Relaxed structures: MgCdSn2O6

One point defect at a time was put into MgCdSn2O6: Cd vacancy; Sn vacancy (site 1 of 2). The perfect cell has 40 atoms. Its lattice was held, and the atoms relaxed.

A neutral Cd vacancy in MgCdSn2O6 (R3), 40-atom cell, spin-polarized, relaxed in PBE (VASP):
{"group": "R3", "cell": {"a": 10.91, "c": 14.646}, "sites": [["Cd", "9b", 0.0031, 0.501, 0.6307], ["Mg", "3a", 0, 0, 0.3577], ["Mg", "9b", 0.0075, 0.5053, 0.3571], ["O", "9b", 0.0006, 0.3453, 0.7557], ["O", "9b", 0.0009, 0.8391, 0.7583], ["O", "9b", 0.0102, 0.8312, 0.09], ["O", "9b", 0.0119, 0.6999, 0.5834], ["O", "9b", 0.0163, 0.2139, 0.5839], ["O", "9b", 0.0188, 0.1523, 0.2491], ["O", "9b", 0.1701, 0.68, 0.0909], ["O", "9b", 0.177, 0.0336, 0.9143], ["Sn", "3a", 0, 0, 0.1481], ["Sn", "3a", 0, 0, 0.8348], ["Sn", "9b", 0.0003, 0.5001, 0.8479], ["Sn", "9b", 0.0011, 0.5018, 0.1487]]}

A neutral Sn vacancy (site 1 of 2) in MgCdSn2O6 (R3), 40-atom cell, spin-polarized, relaxed in PBE (VASP):
{"group": "R3", "cell": {"a": 10.91, "c": 14.646}, "sites": [["Cd", "3a", 0, 0, 0.6612], ["Cd", "9b", 0.1652, 0.83, 0.9628], ["Mg", "3a", 0, 0, 0.3584], ["Mg", "9b", 0.1697, 0.3398, 0.6941], ["O", "9b", 0.0005, 0.8271, 0.7452], ["O", "9b", 0.0102, 0.6959, 0.5783], ["O", "9b", 0.0105, 0.3342, 0.0907], ["O", "9b", 0.0146, 0.8368, 0.0882], ["O", "9b", 0.0159, 0.1998, 0.5836], ["O", "9b", 0.0217, 0.1539, 0.2491], ["O", "9b", 0.1627, 0.456, 0.5874], ["O", "9b", 0.1713, 0.6806, 0.0901], ["Sn", "3a", 0, 0, 0.1495], ["Sn", "9b", 0.1645, 0.3344, 0.1793], ["Sn", "9b", 0.1646, 0.8282, 0.4792]]}
